Relaxed structures: KYCoCl6

In KYCoCl6, every Co atom was replaced by Fe, Ni or Zn. Each began in the structure of KYCoCl6, and the atoms and the lattice relaxed within its symmetry.

KYCoCl6 (P312), spin-polarized, relaxed in BEEF-vdW (VASP):
{"group": "P312", "cell": {"a": 6.72, "c": 6.81}, "sites": [["Cl", "6l", 0.3832, 0.0192, 0.285], ["Co", "1f", "2/3", "1/3", 0.5], ["K", "1a", 0, 0, 0], ["Y", "1d", "1/3", "2/3", 0.5]]}

KYCoCl6 (P312), spin-polarized, relaxed in r2SCAN (VASP):
{"group": "P312", "cell": {"a": 6.592, "c": 6.853}, "sites": [["Cl", "6l", 0.3789, 0.022, 0.2891], ["Co", "1f", "2/3", "1/3", 0.5], ["K", "1a", 0, 0, 0], ["Y", "1d", "1/3", "2/3", 0.5]]}

KYNiCl6 (P312), spin-polarized, relaxed in r2SCAN (VASP):
{"group": "P312", "cell": {"a": 6.558, "c": 6.869}, "sites": [["Cl", "6l", 0.3784, 0.0252, 0.292], ["K", "1a", 0, 0, 0], ["Ni", "1f", "2/3", "1/3", 0.5], ["Y", "1d", "1/3", "2/3", 0.5]]}

KYZnCl6 (P312), relaxed in BEEF-vdW (VASP):
{"group": "P312", "cell": {"a": 6.778, "c": 6.79}, "sites": [["Cl", "6l", 0.381, 0.0151, 0.2829], ["K", "1a", 0, 0, 0], ["Y", "1d", "1/3", "2/3", 0.5], ["Zn", "1f", "2/3", "1/3", 0.5]]}

KYZnCl6 (P312), relaxed in r2SCAN (VASP):
{"group": "P312", "cell": {"a": 6.638, "c": 6.822}, "sites": [["Cl", "6l", 0.3779, 0.0188, 0.2869], ["K", "1a", 0, 0, 0], ["Y", "1d", "1/3", "2/3", 0.5], ["Zn", "1f", "2/3", "1/3", 0.5]]}
